Relaxed structures: ZrCuAl

One point defect at a time was put into ZrCuAl: Cu-on-Al antisite; Zr vacancy (site 2 of 2); B interstitial. The perfect cell has 36 atoms. Its lattice was held, and the atoms relaxed.

ZrCuAl (P-6m2), relaxed in PBEsol:
{"group": "P-6m2", "cell": {"a": 4.214, "c": 6.436}, "sites": [["Al", "2i", "2/3", "1/3", 0.2603], ["Cu", "2h", "1/3", "2/3", 0.2187], ["Zr", "1a", 0, 0, 0], ["Zr", "1b", 0, 0, 0.5]]}

A neutral Cu-on-Al antisite in ZrCuAl (P-6m2), 36-atom cell, relaxed in r2SCAN:
{"group": "P31m", "cell": {"a": 7.304, "c": 13.131}, "sites": [["Al", "1a", 0, 0, 0.3727], ["Al", "1a", 0, 0, 0.6301], ["Al", "1a", 0, 0, 0.8645], ["Al", "2b", "1/3", "2/3", 0.1316], ["Al", "2b", "1/3", "2/3", 0.3651], ["Al", "2b", "1/3", "2/3", 0.6304], ["Al", "2b", "1/3", "2/3", 0.8718], ["Cu", "1a", 0, 0, 0.1366], ["Cu", "3c", 0, 0.6622, 0.1082], ["Cu", "3c", 0, 0.6654, 0.3926], ["Cu", "3c", 0, 0.6658, 0.8911], ["Cu", "3c", 0, 0.666, 0.6093], ["Zr", "3c", 0, 0.3195, 0.2461], ["Zr", "3c", 0, 0.325, 0.0031], ["Zr", "3c", 0, 0.3337, 0.499], ["Zr", "3c", 0, 0.3345, 0.7502]]}

A neutral Cu-on-Al antisite in ZrCuAl (P-6m2), 36-atom cell, relaxed in PBEsol:
{"group": "P31m", "cell": {"a": 7.299, "c": 12.872}, "sites": [["Al", "1a", 0, 0, 0.3722], ["Al", "1a", 0, 0, 0.6296], ["Al", "1a", 0, 0, 0.8653], ["Al", "2b", "1/3", "2/3", 0.1309], ["Al", "2b", "1/3", "2/3", 0.3658], ["Al", "2b", "1/3", "2/3", 0.6298], ["Al", "2b", "1/3", "2/3", 0.8722], ["Cu", "1a", 0, 0, 0.1366], ["Cu", "3c", 0, 0.6629, 0.11], ["Cu", "3c", 0, 0.6654, 0.3907], ["Cu", "3c", 0, 0.6657, 0.8894], ["Cu", "3c", 0, 0.666, 0.6112], ["Zr", "3c", 0, 0.3208, 0.246], ["Zr", "3c", 0, 0.3246, 0.0034], ["Zr", "3c", 0, 0.3335, 0.4986], ["Zr", "3c", 0, 0.3342, 0.7503]]}

A neutral Zr vacancy (site 2 of 2) in ZrCuAl (P-6m2), 36-atom cell, relaxed in r2SCAN:
{"group": "P-62m", "cell": {"a": 7.304, "c": 13.131}, "sites": [["Al", "6i", 0, 0.666, 0.3805], ["Al", "6i", 0, 0.6826, 0.1102], ["Cu", "6i", 0, 0.3332, 0.3608], ["Cu", "6i", 0, 0.3401, 0.1457], ["Zr", "1b", 0, 0, 0.5], ["Zr", "2c", "1/3", "2/3", 0], ["Zr", "2d", "1/3", "2/3", 0.5], ["Zr", "2e", 0, 0, 0.251], ["Zr", "4h", "1/3", "2/3", 0.2457]]}

A neutral Zr vacancy (site 2 of 2) in ZrCuAl (P-6m2), 36-atom cell, relaxed in PBEsol:
{"group": "P-62m", "cell": {"a": 7.299, "c": 12.872}, "sites": [["Al", "6i", 0, 0.666, 0.3799], ["Al", "6i", 0, 0.6831, 0.1107], ["Cu", "6i", 0, 0.3332, 0.3622], ["Cu", "6i", 0, 0.3406, 0.1445], ["Zr", "1b", 0, 0, 0.5], ["Zr", "2c", "1/3", "2/3", 0], ["Zr", "2d", "1/3", "2/3", 0.5], ["Zr", "2e", 0, 0, 0.2511], ["Zr", "4h", "1/3", "2/3", 0.2453]]}

A neutral B interstitial in ZrCuAl (P-6m2), 36-atom cell, relaxed in r2SCAN:
{"group": "Amm2", "cell": {"a": 13.131, "b": 12.651, "c": 7.304}, "sites": [["Al", "4c", 0.1151, 0, 0.9986], ["Al", "4c", 0.3893, 0, 0.002], ["Al", "8f", 0.1221, 0.1663, 0.4982], ["Al", "8f", 0.3693, 0.1661, 0.4978], ["B", "2b", 0.5, 0, 0.2517], ["Cu", "4c", 0.145, 0, 0.3301], ["Cu", "4c", 0.3534, 0, 0.3298], ["Cu", "8f", 0.139, 0.166, 0.8322], ["Cu", "8f", 0.3578, 0.1644, 0.8343], ["Zr", "2a", 0, 0, 0.658], ["Zr", "2b", 0.5, 0, 0.6404], ["Zr", "4c", 0.2481, 0, 0.6711], ["Zr", "4d", 0, 0.1686, 0.1681], ["Zr", "4e", 0.5, 0.1826, 0.1716], ["Zr", "8f", 0.2467, 0.1679, 0.1617]]}

A neutral B interstitial in ZrCuAl (P-6m2), 36-atom cell, relaxed in PBEsol:
{"group": "Amm2", "cell": {"a": 12.872, "b": 12.643, "c": 7.299}, "sites": [["Al", "4c", 0.1165, 0, 0.999], ["Al", "4c", 0.3876, 0, 0.0028], ["Al", "8f", 0.1215, 0.166, 0.4978], ["Al", "8f", 0.3703, 0.1658, 0.497], ["B", "2b", 0.5, 0, 0.257], ["Cu", "4c", 0.1446, 0, 0.3302], ["Cu", "4c", 0.3513, 0, 0.3305], ["Cu", "8f", 0.1371, 0.1661, 0.832], ["Cu", "8f", 0.3598, 0.1644, 0.834], ["Zr", "2a", 0, 0, 0.6592], ["Zr", "2b", 0.5, 0, 0.6433], ["Zr", "4c", 0.248, 0, 0.6713], ["Zr", "4d", 0, 0.1677, 0.1673], ["Zr", "4e", 0.5, 0.1815, 0.1693], ["Zr", "8f", 0.2468, 0.1688, 0.1615]]}
